Computed properties of BaSrAl4O8 (Imm2)

The starting structure is a calculated one, made by putting other elements into a structure from the Materials Project or the Crystallography Open Database and relaxing it with the learned potential PET-OMat.

The geometry is from r2SCAN (our DFT code, 500 eV cutoff) under symmetry constraints. Values from PBEsol (our DFT code) and the machine-learned potential MACE-MPA-0 follow a separate relaxation.

Computing times, on virtual CPUs of a shared AMD EPYC server
Method | k-points | One run
r2SCAN (our DFT code) | 6×6×6 | 97 s on 1 CPU
r2SCAN (VASP) | 6×6×6 | not given
PBEsol (our DFT code) | 6×6×6 | 65 s on 1 CPU
rSCAN (GPAW) | 6×6×6 | not given
HSE06 (VASP) | 3×3×3 | not given
DD-r2SCANH (VASP) | 3×3×3 | not given
MACE-MPA-0 | n/a | under 1 s on 1 CPU
One run is the wall time to compute the 14-atom cell from scratch, at fixed geometry with those k-points, plus any analysis of its bands, orbitals and charges, which differs between methods. One run of DD-r2SCANH (VASP) leaves out the run for its permittivity. Semilocal runs correct the energies, forces and stresses of HSE06 (VASP) for a coarse k-mesh, and a single run's time leaves them out.

Property | r2SCAN | PBEsol | MACE-MPA-0
Formation energy (eV/atom) | −3.340 | −3.099 | −3.218
Bulk modulus (GPa) | n/a | 88 | 79
Shear modulus (GPa) | n/a | 49 | 48

TASK in the program GPAW has no result, as it didn't converge within the allowed steps.

At 0 K, PBEsol finds no imaginary vibration at the zone centre.

The crystal is orthorhombic (Imm2). Its primitive cell in extended XYZ format, in Å:
14
Lattice="-4.1745 4.5569 2.5429 4.1745 -4.5569 2.5429 4.1745 4.5569 -2.5429" pbc="T T T"
O 1.781 0 2.119
O 2.393 4.557 -0.424
O 4.174 1.559 2.241
O 4.174 -1.559 2.241
O 5.986 1.616 -0.663
O -1.812 2.941 1.88
O 2.363 1.616 -0.663
O 1.812 2.941 1.88
Al 1.695 6.079 0.126
Al 2.479 -1.523 2.669
Al 2.479 1.523 2.669
Al 1.695 3.034 0.126
Sr 4.174 0 0.218
Ba 0 0 5.05

Ba has 8 O at 2.80 to 3.01 Å; Sr has 6 O at 2.55 to 2.58 Å; Al has 4 O at 1.75 to 1.76 Å.